TiMnCrO6 (P312)

This crystal was derived from TiMn2O6 (P-31m) by replacing 50% of the Mn by Cr in an ordered pattern.

r2SCAN: meta-GGA DFT (VASP), gave the structure
PBEsol: plane-wave DFT (VASP), relaxed for itself
PBEsol+SOC: plane-wave DFT (VASP), at the r2SCAN geometry
MACE-MPA-0: machine-learned potential, relaxed for itself

Computing times, on virtual CPUs of a shared Intel Xeon server
Method | k-points | One run
r2SCAN (VASP) | 7×7×7 | not given
r2SCAN (GPAW) | 7×7×7 | 5.5 min on 8 CPUs
PBEsol (VASP) | 7×7×7 | not given
PBEsol+SOC (VASP) | 7×7×7 | not given
MS2 (VASP) | 7×7×7 | not given
HSE06 (VASP) | 4×4×4 | not given
MACE-MPA-0 | n/a | under 1 s on 1 CPU
PBEsol+DMFT (w2dynamics) | 10×12×12 | not given
One run is the wall time to compute the 9-atom cell from scratch, at fixed geometry with those k-points, plus any analysis of its bands, orbitals and charges, which differs between methods. DMFT's k-points and times are for primitive cells, which can have fewer atoms, and one run covers its bands and all the iterations of its loop.

r2SCAN often misses the gap of magnetic compounds like this one. The formation energy's elemental references include antiferromagnetic fcc Mn. The density of states is a broadened average over interpolated bands, and can be 20% or more from the value at the Fermi level itself. Bulk TiMnCrO6 was computed with parallel spins. At its relaxed geometry under PBEsol, the lower of two antiparallel starts ends about 30 meV per magnetic atom lower, so the moment, gap and stability given are not the ground state's.

Method | Formation energy (eV/atom) | Spin moment per atom (μB) | Volume per atom (Å³) | Density of states within 0.4 eV of E_F (states/eV per atom)
r2SCAN | −2.440 | 0.56 | 9.60 | 0.29
PBEsol | −2.240 | 0.56 | 9.46 | 0.36
PBEsol+SOC | n/a | 0.56 | n/a | 0.36
MACE-MPA-0 | n/a | n/a | 10.08 | n/a

It has no band gap in r2SCAN, and the states at the Fermi level are mainly Cr d and O p. Dynamical mean-field theory (PBEsol+DMFT in w2dynamics; U = 5.7 eV and J = 0.7 eV on Cr d; U = 6.8 eV and J = 0.76 eV on Mn d; a static U of 8 eV on O p) describes the paramagnet at 600 K. Such results depend on U and J, and some true Mott insulators stay metals. The paramagnet is a bad metal with frozen moments, and no quasiparticles at the Fermi level. It has unscreened d moments of up to 2.9 μB.

At 0 K, MACE-MPA-0 finds it unstable, with imaginary vibration at the zone centre (down to 136i cm⁻¹). Its r2SCAN energy of mixing from TiMn2O6 and TiCr2O6 in the P-31m structure is +16 meV/atom.

Trigonal, P312 (No. 149), with a = 4.811 Å, c = 4.309 Å
O 6l (0.3407, 0.0030, 0.240)
Ti 1b (0, 0, 1/2)
Cr 1c (1/3, 2/3, 0)
Mn 1e (2/3, 1/3, 0)